Crystal record: Ca6Se3O2 (C2/m)

This crystal was built from Ca6S5 (C2/m) by replacing 60% of the S by Se in an ordered pattern, then replacing S by O.

How was it computed?
We optimised the atoms and lattice with plane-wave HSE06 in our DFT code, keeping the symmetry. For comparison we relaxed it with r2SCAN (our DFT code), the machine-learned potential MACE-MPA-0 and PBEsol (our DFT code).

Computing times, on virtual CPUs of a shared AMD EPYC server
Method | k-points | One run
HSE06 (our DFT code) | 4×4×4 | 82 s on 2 CPUs
PBEsol (our DFT code) | 4×4×4 | 36 s on 1 CPU
r2SCAN (our DFT code) | 4×4×4 | 69 s on 1 CPU
N12-SX (VASP) | 3×3×2 | not given
MACE-MPA-0 | n/a | under 1 s on 1 CPU
One run is the wall time to compute the 11-atom cell from scratch, at fixed geometry with those k-points, plus any analysis of its bands, orbitals and charges, which differs between methods.

Where are the atoms?
data_Ca6Se3O2
_symmetry_space_group_name_H-M 'C2/m'
_symmetry_Int_Tables_number 12
_cell_length_a 6.601
_cell_length_b 11.872
_cell_length_c 6.689
_cell_angle_alpha 90
_cell_angle_beta 106.72
_cell_angle_gamma 90
loop_
_atom_site_label
_atom_site_fract_x
_atom_site_fract_y
_atom_site_fract_z
Se1 0 0 0
O1 0 0.3291 0
Se2 0 0.1603 0.5
Ca1 0.7009 0 0.2427
Ca2 0.2602 0.1799 0.2157

Ca has 2 O at 2.43 to 2.70 and 3 Se at 2.83 to 2.92 Å.

What is known of its stability?
At 0 K, HSE06 finds no imaginary vibration at the zone centre.

What does the calculation predict?
Property | HSE06 | r2SCAN | MACE-MPA-0 | PBEsol
Band gap (eV) | 0.68 | 0.24 | n/a | 0.00
Formation energy (eV/atom) | −2.080 | −2.220 | −2.024 | −2.031
Volume per atom (Å³) | 22.82 | 22.70 | 23.33 | 22.05
Bulk modulus (GPa) | n/a | n/a | 44 | 52
Shear modulus (GPa) | n/a | n/a | 23 | 26
Debye temperature from elasticity (K) | n/a | n/a | 309 | 323
Highest TO phonon at Γ (cm⁻¹) | 315 | 310 | 251 | 302

In HSE06 the gap is indirect.